Lu3InP (Pm-3m)

This crystal was built from Lu3InN (Pm-3m) by replacing N by P.

How was it computed?
Structure relaxed by PBEsol in the program VASP. Relaxed separately: the machine-learned potential PET-OMAD-S.

Computing times, on virtual CPUs of a shared Intel Xeon server
Method | k-points | One run
PBEsol (VASP) | 9×9×9 | 2.1 min on 1 CPU
PET-OMAD-S | n/a | under 1 s on 1 CPU
One run is the wall time to compute the 5-atom cell from scratch, at fixed geometry with those k-points, plus any analysis of its bands, orbitals and charges, which differs between methods.

A machine-learned potential finds that this structure, once disturbed, distorts and gains at least 105 meV per atom. The formation energy's elemental references include orthorhombic P. The density of states is a broadened average over interpolated bands, and can be 20% or more from the value at the Fermi level itself.

Where are the atoms?
The crystal is cubic (Pm-3m). Its primitive cell in fractional coordinates:
a, b, c = 5.034, 5.034, 5.034 Å; α, β, γ = 90°, 90°, 90°
P 0.5 0.5 0.5
In 0 0 0
Lu 0.5 0.5 0
Lu 0 0.5 0.5
Lu 0.5 0 0.5

What does the calculation predict?
Property | PBEsol | PET-OMAD-S
Formation energy (eV/atom) | −0.666 | −0.641
Volume per atom (Å³) | 25.51 | 25.90
Bulk modulus (GPa) | 72 | 70
Density of states at E_F (states/eV per atom) | 0.36 | n/a
Shear modulus (GPa) | 46 | 37
Debye temperature from elasticity (K) | 257 | 233
Highest phonon at Γ (cm⁻¹) | 421 | 392

It has no band gap in PBEsol, and the states at the Fermi level are mainly Lu d.

What is known of its stability?
At 0 K, PBEsol finds no imaginary vibration at the zone centre, though PET-OMAD-S finds it unstable, with imaginary vibration in a supercell of 40 atoms (down to 47i cm⁻¹).